Relaxed structures: CaCuP

In CaCuP, one P atom in 8 was replaced by Si, S or Ge. All runs used one cell of 24 atoms, in which the atoms and the lattice relaxed.

Ge substituting for P in CaCuP (P63/mmc), 1 in 8, relaxed in r2SCAN (VASP):
{"group": "P-6m2", "cell": {"a": 8.035, "c": 8.008}, "sites": [["Ca", "2i", "2/3", "1/3", 0.2489], ["Ca", "6n", 0.1665, 0.3329, 0.2488], ["Cu", "1a", 0, 0, 0], ["Cu", "1d", "1/3", "2/3", 0.5], ["Cu", "3j", 0.5002, 0.0004, 0], ["Cu", "3k", 0.341, 0.1705, 0.5], ["Ge", "1b", 0, 0, 0.5], ["P", "1c", "1/3", "2/3", 0], ["P", "3j", 0.3345, 0.1673, 0], ["P", "3k", 0.0003, 0.5001, 0.5]]}

Ge substituting for P in CaCuP (P63/mmc), 1 in 8, relaxed in PBEsol (VASP):
{"group": "P-6m2", "cell": {"a": 7.988, "c": 7.893}, "sites": [["Ca", "2g", 0, 0, 0.2509], ["Ca", "6n", 0, 0.5, 0.2513], ["Cu", "1c", "1/3", "2/3", 0], ["Cu", "1f", "2/3", "1/3", 0.5], ["Cu", "3j", 0.3254, 0.1627, 0], ["Cu", "3k", 0.1664, 0.3328, 0.5], ["Ge", "1e", "2/3", "1/3", 0], ["P", "1d", "1/3", "2/3", 0.5], ["P", "3j", 0.1669, 0.3338, 0], ["P", "3k", 0.3322, 0.1661, 0.5]]}
